Relaxed structures: Nb2AsP

In Nb2AsP, a fraction x of the Nb atoms was replaced by Ta. Every composition used one cell of 8 atoms with 4 of these sites, and the atoms and the lattice relaxed.

Nb2AsP (Cm), relaxed in LDA (VASP):
{"group": "Cm", "cell": {"a": 11.845, "b": 3.36, "c": 6.754, "beta": 106.37}, "sites": [["As", "2a", 0.1678, 0.5, 0.5851], ["As", "2a", 0.4188, 0.5, 0.4595], ["Nb", "2a", 0.0003, 0.5, 0.2396], ["Nb", "2a", 0.2471, 0, 0.3641], ["Nb", "2a", 0.2514, 0, 0.883], ["Nb", "2a", 0.4991, 0, 0.7608], ["P", "2a", 0.1677, 0.5, 0.0825], ["P", "2a", 0.4173, 0.5, 0.9602]]}

Nb2AsP (Cm), relaxed in BEEF-vdW (VASP):
{"group": "Cm", "cell": {"a": 12.065, "b": 3.405, "c": 6.845, "beta": 106.29}, "sites": [["As", "2a", 0.1676, 0.5, 0.5852], ["As", "2a", 0.4185, 0.5, 0.4591], ["Nb", "2a", 0.0006, 0.5, 0.2385], ["Nb", "2a", 0.2469, 0, 0.3633], ["Nb", "2a", 0.2519, 0, 0.8842], ["Nb", "2a", 0.4992, 0, 0.7622], ["P", "2a", 0.1675, 0.5, 0.0821], ["P", "2a", 0.4172, 0.5, 0.9601]]}

Nb2AsP (Cm), relaxed in r2SCAN+rVV10 (our DFT code):
{"group": "Cm", "cell": {"a": 12.058, "b": 3.387, "c": 6.797, "beta": 106.23}, "sites": [["As", "2a", 0.1674, 0.5, 0.585], ["As", "2a", 0.418, 0.5, 0.4588], ["Nb", "2a", 0.0007, 0.5, 0.2398], ["Nb", "2a", 0.2475, 0, 0.3649], ["Nb", "2a", 0.2519, 0, 0.8834], ["Nb", "2a", 0.4995, 0, 0.7609], ["P", "2a", 0.1673, 0.5, 0.0821], ["P", "2a", 0.4171, 0.5, 0.9598]]}

Nb2AsP (Cm), relaxed in r2SCANh (our DFT code):
{"group": "Cm", "cell": {"a": 12.04, "b": 3.385, "c": 6.791, "beta": 106.17}, "sites": [["As", "2a", 0.1674, 0.5, 0.5851], ["As", "2a", 0.418, 0.5, 0.459], ["Nb", "2a", 0.0005, 0.5, 0.2398], ["Nb", "2a", 0.2475, 0, 0.3646], ["Nb", "2a", 0.2521, 0, 0.8829], ["Nb", "2a", 0.4993, 0, 0.7609], ["P", "2a", 0.1674, 0.5, 0.0822], ["P", "2a", 0.4172, 0.5, 0.9602]]}

Nb2AsP (Cm), relaxed in rev-vdW-DF2 (CP2K):
{"group": "Cm", "cell": {"a": 12.098, "b": 3.412, "c": 6.859, "beta": 106.28}, "sites": [["As", "2a", 0.1676, 0.5, 0.5852], ["As", "2a", 0.4185, 0.5, 0.4591], ["Nb", "2a", 0.0006, 0.5, 0.2388], ["Nb", "2a", 0.247, 0, 0.3635], ["Nb", "2a", 0.2518, 0, 0.884], ["Nb", "2a", 0.4993, 0, 0.7619], ["P", "2a", 0.1675, 0.5, 0.082], ["P", "2a", 0.4173, 0.5, 0.9602]]}

TaNb3As2P2 (Cm), relaxed in r2SCAN (our DFT code):
{"group": "Cm", "cell": {"a": 12.081, "b": 3.387, "c": 6.806, "beta": 106.27}, "sites": [["As", "2a", 0.1669, 0.5, 0.5846], ["As", "2a", 0.4181, 0.5, 0.4593], ["Nb", "2a", 0.0005, 0.5, 0.2394], ["Nb", "2a", 0.2476, 0, 0.3658], ["Nb", "2a", 0.2519, 0, 0.8831], ["P", "2a", 0.1672, 0.5, 0.0819], ["P", "2a", 0.4173, 0.5, 0.9589], ["Ta", "2a", 0, 0.5, 0.7619]]}

TaNbAsP (Cm), relaxed in r2SCAN (our DFT code):
{"group": "Cm", "cell": {"a": 12.063, "b": 3.386, "c": 6.795, "beta": 106.26}, "sites": [["As", "2a", 0.167, 0.5, 0.5845], ["As", "2a", 0.4175, 0.5, 0.4591], ["Nb", "2a", 0.0004, 0.5, 0.2392], ["Nb", "2a", 0.2523, 0, 0.8833], ["P", "2a", 0.1675, 0.5, 0.0826], ["P", "2a", 0.4176, 0.5, 0.959], ["Ta", "2a", 0.0001, 0.5, 0.7621], ["Ta", "2a", 0.2472, 0, 0.3649]]}

TaNbAsP (Cm), relaxed in PBEsol (our DFT code):
{"group": "Cm", "cell": {"a": 11.93, "b": 3.367, "c": 6.762, "beta": 106.35}, "sites": [["As", "2a", 0.1673, 0.5, 0.5848], ["As", "2a", 0.4182, 0.5, 0.459], ["Nb", "2a", 0.0003, 0.5, 0.2392], ["Nb", "2a", 0.2519, 0, 0.8833], ["P", "2a", 0.1677, 0.5, 0.0825], ["P", "2a", 0.4174, 0.5, 0.9597], ["Ta", "2a", 0.2471, 0, 0.3645], ["Ta", "2a", 0.4997, 0, 0.7619]]}

TaNbAsP (Cm), relaxed in LDA (VASP):
{"group": "Cm", "cell": {"a": 11.882, "b": 3.354, "c": 6.733, "beta": 106.34}, "sites": [["As", "2a", 0.1674, 0.5, 0.5849], ["As", "2a", 0.4183, 0.5, 0.4589], ["Nb", "2a", 0.0003, 0.5, 0.2394], ["Nb", "2a", 0.2518, 0, 0.8832], ["P", "2a", 0.1677, 0.5, 0.0824], ["P", "2a", 0.4173, 0.5, 0.9597], ["Ta", "2a", 0.2471, 0, 0.3646], ["Ta", "2a", 0.4996, 0, 0.7617]]}

TaNbAsP (Cm), relaxed in BEEF-vdW (VASP):
{"group": "Cm", "cell": {"a": 12.062, "b": 3.401, "c": 6.835, "beta": 106.34}, "sites": [["As", "2a", 0.1672, 0.5, 0.585], ["As", "2a", 0.4182, 0.5, 0.4588], ["Nb", "2a", 0.0005, 0.5, 0.2381], ["Nb", "2a", 0.2522, 0, 0.8841], ["P", "2a", 0.1677, 0.5, 0.0822], ["P", "2a", 0.4174, 0.5, 0.9597], ["Ta", "2a", 0.2468, 0, 0.3635], ["Ta", "2a", 0.4997, 0, 0.7632]]}

TaNbAsP (Cm), relaxed in r2SCAN+rVV10 (our DFT code):
{"group": "Cm", "cell": {"a": 12.026, "b": 3.379, "c": 6.782, "beta": 106.28}, "sites": [["As", "2a", 0.167, 0.5, 0.5845], ["As", "2a", 0.4176, 0.5, 0.4591], ["Nb", "2a", 0.0004, 0.5, 0.2394], ["Nb", "2a", 0.2522, 0, 0.8831], ["P", "2a", 0.1675, 0.5, 0.0826], ["P", "2a", 0.4175, 0.5, 0.959], ["Ta", "2a", 0, 0.5, 0.7619], ["Ta", "2a", 0.2472, 0, 0.3651]]}

TaNbAsP (Cm), relaxed in r2SCANh (our DFT code):
{"group": "Cm", "cell": {"a": 12.02, "b": 3.379, "c": 6.778, "beta": 106.25}, "sites": [["As", "2a", 0.167, 0.5, 0.5847], ["As", "2a", 0.4176, 0.5, 0.4589], ["Nb", "2a", 0.0004, 0.5, 0.2394], ["Nb", "2a", 0.2522, 0, 0.883], ["P", "2a", 0.1675, 0.5, 0.0825], ["P", "2a", 0.4175, 0.5, 0.9594], ["Ta", "2a", 0.2472, 0, 0.365], ["Ta", "2a", 0.5, 0, 0.7619]]}

TaNbAsP (Cm), relaxed in rev-vdW-DF2 (CP2K):
{"group": "Cm", "cell": {"a": 12.075, "b": 3.401, "c": 6.833, "beta": 106.32}, "sites": [["As", "2a", 0.1671, 0.5, 0.5845], ["As", "2a", 0.4177, 0.5, 0.4597], ["Nb", "2a", 0.0002, 0.5, 0.2384], ["Nb", "2a", 0.2522, 0, 0.8839], ["P", "2a", 0.1676, 0.5, 0.0827], ["P", "2a", 0.4179, 0.5, 0.9587], ["Ta", "2a", 0, 0.5, 0.7629], ["Ta", "2a", 0.2468, 0, 0.3639]]}

Ta3NbAs2P2 (Cm), relaxed in r2SCAN (our DFT code):
{"group": "Cm", "cell": {"a": 12.047, "b": 3.384, "c": 6.782, "beta": 106.24}, "sites": [["As", "2a", 0.1672, 0.5, 0.5849], ["As", "2a", 0.4178, 0.5, 0.4591], ["Nb", "2a", 0.0005, 0.5, 0.2394], ["P", "2a", 0.1676, 0.5, 0.0819], ["P", "2a", 0.4167, 0.5, 0.9587], ["Ta", "2a", 0.2476, 0, 0.3649], ["Ta", "2a", 0.2523, 0, 0.8839], ["Ta", "2a", 0.4999, 0, 0.7618]]}

Ta3NbAs2P2 (Cm), relaxed in PBEsol (our DFT code):
{"group": "Cm", "cell": {"a": 11.922, "b": 3.368, "c": 6.751, "beta": 106.35}, "sites": [["As", "2a", 0.1674, 0.5, 0.5848], ["As", "2a", 0.4184, 0.5, 0.4589], ["Nb", "2a", 0.0004, 0.5, 0.2394], ["P", "2a", 0.1676, 0.5, 0.0822], ["P", "2a", 0.4169, 0.5, 0.9594], ["Ta", "2a", 0.2474, 0, 0.3646], ["Ta", "2a", 0.2519, 0, 0.884], ["Ta", "2a", 0.4995, 0, 0.7615]]}

Ta2AsP (Cm), relaxed in BEEF-vdW (VASP):
{"group": "Cm", "cell": {"a": 12.043, "b": 3.397, "c": 6.826, "beta": 106.29}, "sites": [["As", "2a", 0.1673, 0.5, 0.5851], ["As", "2a", 0.4182, 0.5, 0.4591], ["P", "2a", 0.1674, 0.5, 0.0818], ["P", "2a", 0.417, 0.5, 0.9598], ["Ta", "2a", 0.0008, 0.5, 0.2383], ["Ta", "2a", 0.247, 0, 0.3628], ["Ta", "2a", 0.2523, 0, 0.885], ["Ta", "2a", 0.4994, 0, 0.7628]]}

Ta2AsP (Cm), relaxed in r2SCAN+rVV10 (our DFT code):
{"group": "Cm", "cell": {"a": 11.997, "b": 3.37, "c": 6.764, "beta": 106.23}, "sites": [["As", "2a", 0.1672, 0.5, 0.5849], ["As", "2a", 0.4179, 0.5, 0.4589], ["P", "2a", 0.1672, 0.5, 0.0819], ["P", "2a", 0.4169, 0.5, 0.9596], ["Ta", "2a", 0.0008, 0.5, 0.2395], ["Ta", "2a", 0.2475, 0, 0.3643], ["Ta", "2a", 0.2522, 0, 0.8841], ["Ta", "2a", 0.4997, 0, 0.7616]]}

Ta2AsP (Cm), relaxed in r2SCANh (our DFT code):
{"group": "Cm", "cell": {"a": 12.001, "b": 3.37, "c": 6.765, "beta": 106.23}, "sites": [["As", "2a", 0.1671, 0.5, 0.585], ["As", "2a", 0.4178, 0.5, 0.4587], ["P", "2a", 0.1672, 0.5, 0.0819], ["P", "2a", 0.417, 0.5, 0.9597], ["Ta", "2a", 0.0009, 0.5, 0.2396], ["Ta", "2a", 0.2475, 0, 0.3645], ["Ta", "2a", 0.2523, 0, 0.884], ["Ta", "2a", 0.4997, 0, 0.7615]]}

Ta2AsP (Cm), relaxed in rev-vdW-DF2 (CP2K):
{"group": "Cm", "cell": {"a": 12.032, "b": 3.389, "c": 6.81, "beta": 106.25}, "sites": [["As", "2a", 0.1673, 0.5, 0.5852], ["As", "2a", 0.4181, 0.5, 0.4591], ["P", "2a", 0.1673, 0.5, 0.0817], ["P", "2a", 0.4171, 0.5, 0.9599], ["Ta", "2a", 0.0008, 0.5, 0.2387], ["Ta", "2a", 0.247, 0, 0.363], ["Ta", "2a", 0.2523, 0, 0.8848], ["Ta", "2a", 0.4995, 0, 0.7625]]}
